Relaxed structures: KCuCl3

Films of KCuCl3 were cut with (001) or (010) faces. Each has the bulk's composition, and bare surfaces. The in-plane lattice was held at the bulk's, and all atoms relaxed.

KCuCl3 (P21/c), spin-polarized, not the ground state, relaxed in PBEsol (VASP):
{"group": "P2_1/c", "cell": {"a": 4.029, "b": 13.676, "c": 8.654, "beta": 97.34}, "sites": [["Cl", "4e", 0.1776, 0.5984, 0.5347], ["Cl", "4e", 0.2712, 0.1991, 0.2631], ["Cl", "4e", 0.3226, 0.0071, 0.6797], ["Cu", "4e", 0.2361, 0.0495, 0.157], ["K", "4e", 0.2216, 0.6687, 0.9416]]}

KCuCl3 (P21/c), spin-polarized, not the ground state, relaxed in PBEsol+D3(BJ) (SIESTA) (doubtful):
{"group": "P2_1/c", "cell": {"a": 3.843, "b": 13.554, "c": 8.256, "beta": 95.52}, "sites": [["Cl", "4e", 0.2007, 0.5985, 0.534], ["Cl", "4e", 0.2642, 0.2052, 0.2734], ["Cl", "4e", 0.2799, 0.0042, 0.6681], ["Cu", "4e", 0.2554, 0.0525, 0.1651], ["K", "4e", 0.2398, 0.6717, 0.9315]]}

The (001) surface of KCuCl3 (P21/c), 8.6 Å film, spin-polarized, not the ground state, relaxed in PBEsol (VASP):
20
Lattice="4.0288 0 0 0 13.6759 0 0 0 20.9861" pbc="T T F"
Cl 1.306 12.62 6.223
Cl 3.215 2.469 6.93
Cl 3.139 6.997 6.901
Cu 2.012 0.717 7.123
K 1.2 4.75 7.093
K 3.441 11.435 8.306
Cl 1.406 9.182 8.761
Cu 2.955 7.605 9.019
Cl 1.572 0.112 9.203
Cl 3.985 5.688 9.706
Cl 2.968 7.988 11.281
Cl 1.352 13.564 11.783
Cu 3.998 6.071 11.967
Cl 1.518 4.494 12.225
K 3.512 2.241 12.68
K 1.725 8.926 13.893
Cu 0.913 12.959 13.863
Cl 3.814 6.679 14.085
Cl 3.738 11.207 14.056
Cl 1.619 1.056 14.763

The (010) surface of KCuCl3 (P21/c), 13.7 Å film, spin-polarized, not the ground state, relaxed in PBEsol (VASP):
20
Lattice="8.6534 0 0 -0.514 3.9959 0 0 0 25.2839" pbc="T T F"
Cl 5.84 3.006 6.54
K 3.927 0.762 7.104
Cl 0.191 0.701 7.81
Cu 6.87 3.076 8.517
Cl 2.454 2.653 9.04
Cl 5.745 1.324 9.418
Cu 1.206 0.948 9.833
Cl 7.967 3.272 10.512
K 4.377 3.151 11.564
Cl 2.12 1.086 11.887
Cl 6.446 1.086 13.397
K 0.05 3.151 13.72
Cl 3.641 3.272 14.772
Cu 5.533 0.948 15.451
Cl 1.419 1.324 15.866
Cl 6.781 2.653 16.243
Cu 2.543 3.076 16.767
Cl 4.517 0.701 17.474
K 8.254 0.762 18.18
Cl 1.513 3.006 18.744

The (010) surface of KCuCl3 (P21/c), 13.7 Å film, spin-polarized, not the ground state, relaxed in PBEsol+D3(BJ) (SIESTA) (doubtful):
20
Lattice="8.3079 0.2119 0 -0.3956 3.81 0 0 0 25.2839" pbc="T T F"
Cl 5.705 3.04 6.455
K 3.666 0.926 7.066
Cl 0.205 0.765 7.892
Cu 6.638 3.033 8.497
Cl 2.46 2.749 9.158
Cl 5.496 1.26 9.391
Cu 1.217 1.015 9.957
Cl 7.714 3.258 10.56
K 4.344 3.021 11.607
Cl 2.117 1.042 12.023
Cl 6.271 1.148 13.261
K 0.19 2.915 13.677
Cl 3.56 3.152 14.724
Cu 5.371 1.121 15.327
Cl 1.342 1.155 15.893
Cl 6.614 2.855 16.126
Cu 2.484 2.927 16.787
Cl 4.359 0.871 17.392
K 7.82 1.032 18.218
Cl 1.551 2.934 18.829
